Relaxed structures: Cu2CdGeSe4

In Cu2CdGeSe4, one Cd atom in 4 was replaced by Mn, Sn or Pb. All runs used one cell of 32 atoms, in which the atoms and the lattice relaxed.

Mn substituting for Cd in Cu2CdGeSe4 (I-42m), 1 in 4, spin-polarized, relaxed in r2SCAN:
{"group": "I-4m2", "cell": {"a": 8.135, "c": 22.142}, "sites": [["Cd", "2b", 0, 0, 0.5], ["Cd", "2c", 0, 0.5, 0.25], ["Cd", "2d", 0, 0.5, 0.75], ["Cu", "16j", 0.2468, 0.2487, 0.8758], ["Ge", "4e", 0, 0, 0.2512], ["Ge", "4f", 0, 0.5, 0.0008], ["Mn", "2a", 0, 0, 0], ["Se", "8i", 0, 0.2297, 0.1829], ["Se", "8i", 0, 0.2324, 0.6813], ["Se", "8i", 0, 0.2623, 0.9356], ["Se", "8i", 0, 0.2691, 0.4318]]}

Mn substituting for Cd in Cu2CdGeSe4 (I-42m), 1 in 4, spin-polarized, relaxed in PBEsol:
{"group": "I-4m2", "cell": {"a": 8.071, "c": 21.988}, "sites": [["Cd", "2b", 0, 0, 0.5], ["Cd", "2c", 0, 0.5, 0.25], ["Cd", "2d", 0, 0.5, 0.75], ["Cu", "16j", 0.246, 0.2483, 0.8761], ["Ge", "4e", 0, 0, 0.2517], ["Ge", "4f", 0, 0.5, 0.0008], ["Mn", "2a", 0, 0, 0], ["Se", "8i", 0, 0.2315, 0.1822], ["Se", "8i", 0, 0.2353, 0.68], ["Se", "8i", 0, 0.2572, 0.9356], ["Se", "8i", 0, 0.267, 0.4309]]}

Mn substituting for Cd in Cu2CdGeSe4 (I-42m), 1 in 4, spin-polarized, relaxed in r2SCAN+rVV10:
{"group": "I-4m2", "cell": {"a": 8.102, "c": 21.998}, "sites": [["Cd", "2b", 0, 0, 0.5], ["Cd", "2c", 0, 0.5, 0.25], ["Cd", "2d", 0, 0.5, 0.75], ["Cu", "16j", 0.2467, 0.2487, 0.8758], ["Ge", "4e", 0, 0, 0.2513], ["Ge", "4f", 0, 0.5, 0.0008], ["Mn", "2a", 0, 0, 0], ["Se", "8i", 0, 0.2298, 0.1828], ["Se", "8i", 0, 0.2327, 0.6811], ["Se", "8i", 0, 0.2619, 0.9355], ["Se", "8i", 0, 0.2689, 0.4316]]}

Sn substituting for Cd in Cu2CdGeSe4 (I-42m), 1 in 4, relaxed in r2SCAN:
{"group": "I-4m2", "cell": {"a": 8.276, "c": 21.955}, "sites": [["Cd", "2b", 0, 0, 0.5], ["Cd", "2c", 0, 0.5, 0.25], ["Cd", "2d", 0, 0.5, 0.75], ["Cu", "16j", 0.2449, 0.2498, 0.374], ["Ge", "4e", 0, 0, 0.2487], ["Ge", "4f", 0, 0.5, 0.5022], ["Se", "8i", 0, 0.228, 0.6835], ["Se", "8i", 0, 0.2317, 0.1818], ["Se", "8i", 0, 0.2705, 0.4335], ["Se", "8i", 0, 0.2828, 0.926], ["Sn", "2a", 0, 0, 0]]}

Sn substituting for Cd in Cu2CdGeSe4 (I-42m), 1 in 4, relaxed in PBEsol:
{"group": "I-4m2", "cell": {"a": 8.202, "c": 21.885}, "sites": [["Cd", "2b", 0, 0, 0.5], ["Cd", "2c", 0, 0.5, 0.25], ["Cd", "2d", 0, 0.5, 0.75], ["Cu", "16j", 0.2458, 0.2502, 0.374], ["Ge", "4e", 0, 0, 0.2492], ["Ge", "4f", 0, 0.5, 0.501], ["Se", "8i", 0, 0.2312, 0.6824], ["Se", "8i", 0, 0.2336, 0.1812], ["Se", "8i", 0, 0.267, 0.432], ["Se", "8i", 0, 0.2799, 0.9258], ["Sn", "2a", 0, 0, 0]]}

Sn substituting for Cd in Cu2CdGeSe4 (I-42m), 1 in 4, relaxed in r2SCAN+rVV10:
{"group": "I-4m2", "cell": {"a": 8.246, "c": 21.781}, "sites": [["Cd", "2b", 0, 0, 0.5], ["Cd", "2c", 0, 0.5, 0.25], ["Cd", "2d", 0, 0.5, 0.75], ["Cu", "16j", 0.2446, 0.2498, 0.374], ["Ge", "4e", 0, 0, 0.2487], ["Ge", "4f", 0, 0.5, 0.5022], ["Se", "8i", 0, 0.2282, 0.6834], ["Se", "8i", 0, 0.232, 0.1816], ["Se", "8i", 0, 0.2703, 0.4334], ["Se", "8i", 0, 0.2827, 0.9257], ["Sn", "2a", 0, 0, 0]]}

Pb substituting for Cd in Cu2CdGeSe4 (I-42m), 1 in 4, relaxed in r2SCAN:
{"group": "I-4m2", "cell": {"a": 8.293, "c": 21.922}, "sites": [["Cd", "2b", 0, 0, 0.5], ["Cd", "2c", 0, 0.5, 0.25], ["Cd", "2d", 0, 0.5, 0.75], ["Cu", "16j", 0.2432, 0.2494, 0.3738], ["Ge", "4e", 0, 0, 0.2482], ["Ge", "4f", 0, 0.5, 0.5034], ["Pb", "2a", 0, 0, 0], ["Se", "8i", 0, 0.227, 0.684], ["Se", "8i", 0, 0.232, 0.1816], ["Se", "8i", 0, 0.2712, 0.434], ["Se", "8i", 0, 0.2854, 0.9243]]}

Pb substituting for Cd in Cu2CdGeSe4 (I-42m), 1 in 4, relaxed in PBEsol:
{"group": "I-4m2", "cell": {"a": 8.219, "c": 21.856}, "sites": [["Cd", "2b", 0, 0, 0.5], ["Cd", "2c", 0, 0.5, 0.25], ["Cd", "2d", 0, 0.5, 0.75], ["Cu", "16j", 0.2435, 0.2495, 0.3737], ["Ge", "4e", 0, 0, 0.2484], ["Ge", "4f", 0, 0.5, 0.5027], ["Pb", "2a", 0, 0, 0], ["Se", "8i", 0, 0.2295, 0.683], ["Se", "8i", 0, 0.2341, 0.1809], ["Se", "8i", 0, 0.2685, 0.4328], ["Se", "8i", 0, 0.2841, 0.9235]]}

Pb substituting for Cd in Cu2CdGeSe4 (I-42m), 1 in 4, relaxed in r2SCAN+rVV10:
{"group": "I-4m2", "cell": {"a": 8.262, "c": 21.748}, "sites": [["Cd", "2b", 0, 0, 0.5], ["Cd", "2c", 0, 0.5, 0.25], ["Cd", "2d", 0, 0.5, 0.75], ["Cu", "16j", 0.2429, 0.2494, 0.3738], ["Ge", "4e", 0, 0, 0.2481], ["Ge", "4f", 0, 0.5, 0.5034], ["Pb", "2a", 0, 0, 0], ["Se", "8i", 0, 0.2272, 0.6838], ["Se", "8i", 0, 0.2323, 0.1814], ["Se", "8i", 0, 0.271, 0.4339], ["Se", "8i", 0, 0.2852, 0.9239]]}
